ZrMoTi2O8 (C222)

This crystal was derived from HfTiO4 (I-4m2; itself made from TiO2 by substitution) by replacing 50% of the Hf by Zr in an ordered pattern, then replacing Hf by Mo.

Structure relaxed by PBE in the program VASP. Also run on that structure: LAK (VASP). Relaxed separately: the machine-learned potential SevenNet-l3i5.

Computing times, on virtual CPUs of a shared server
Method | k-points | One run
PBE (VASP) | 5×6×6 | 3.1 min on 4 CPUs
LAK (VASP) | 5×6×6 | 5.1 min on 12 CPUs
HSE06 (VASP) | 3×3×3 | 12 min on 16 CPUs
SevenNet-l3i5 | n/a | 1.1 s on 1 CPU
One run is the wall time to compute the 12-atom cell from scratch, at fixed geometry with those k-points, plus any analysis of its bands, orbitals and charges, which differs between methods.

The density of states is a broadened average over interpolated bands, and can be 20% or more from the value at the Fermi level itself. PBE often misses the gap of magnetic compounds like this one. The spins were started parallel, and another order may lie lower.

The crystal is orthorhombic (C222). Its primitive cell in POSCAR format:
ZrMoTi2O8
1.0
-3.9188 3.9188 0
-3.9223 -3.9223 0
-1.9611 -1.9611 4.9847
O Ti Zr Mo
8 2 1 1
Direct
0.7432 0.7965 0.9009
0.2568 0.3026 0.9009
0 0.7856 0.4288
0.5 0.2953 0.4094
0.7432 0.2035 0.0991
0.2568 0.6974 0.0991
0.5 0.7047 0.5906
0 0.2144 0.5712
0.7528 0 0.5
0.2472 0.5 0.5
0 0 0
0.5 0.5 0

Method | Formation energy (eV/atom) | Spin moment per atom (μB) | Volume per atom (Å³) | Density of states within 0.4 eV of E_F (states/eV per atom)
PBE | −2.775 | 0.16 | 12.77 | 0.37
SevenNet-l3i5 | n/a | n/a | 13.08 | n/a
LAK | n/a | 0.17 | n/a | 0.27

It has no band gap in PBE, and the states at the Fermi level are mainly Mo d and Ti d.

At 0 K, SevenNet-l3i5 finds it unstable, with imaginary vibration at the zone centre (down to 113i cm⁻¹).